Monoclinic AuNaTe4 from first principles

AuNaTe4 was derived from AuAgTe4 (P2/c) by replacing Ag by Na.

How was it computed?
GPAW relaxed the cell in PBEsol, with GPAW's PBE PAW data sets, plane waves to 550 eV, Gaussian smearing of 0.02 eV. That geometry also served for r2SCAN (VASP). A copy was also relaxed with the machine-learned potential PET-MAD-S 1.6.

Computing times, on virtual CPUs of a shared server
Method | k-points | One run
PBEsol (GPAW) | 4×6×3 | 4.2 min on 2 CPUs
r2SCAN (VASP) | 4×6×3 | not given
PET-MAD-S 1.6 | n/a | under 1 s on 1 CPU
One run is the wall time to compute the 12-atom cell from scratch, at fixed geometry with those k-points, plus any analysis of its bands, orbitals and charges, which differs between methods.

Spin-orbit coupling is left out of the properties listed below, though the crystal holds Te.

What does the calculation predict?
Band gap (eV): PBEsol gives 0.22, r2SCAN gives 0.40
Formation energy (eV/atom): PBEsol gives −0.226, PET-MAD-S 1.6 gives −0.308
Volume per atom (Å³): PBEsol gives 30.72, PET-MAD-S 1.6 gives 33.65
Bulk modulus (GPa): PET-MAD-S 1.6 gives 17

What is known of its stability?
At 0 K, PET-MAD-S 1.6 finds no imaginary vibration in a supercell of 24 atoms.

Where are the atoms?
data_AuNaTe4
_symmetry_space_group_name_H-M 'P2/c'
_symmetry_Int_Tables_number 13
_cell_length_a 9.579
_cell_length_b 4.427
_cell_length_c 10.07
_cell_angle_alpha 90
_cell_angle_beta 120.32
_cell_angle_gamma 90
loop_
_atom_site_label
_atom_site_fract_x
_atom_site_fract_y
_atom_site_fract_z
Na1 0.5 0.5146 0.25
Te1 0.1744 0.5929 0.4443
Te2 0.2606 0.0223 0.7779
Au1 0 0 0

Na has 6 Te at 3.12 to 3.41 Å.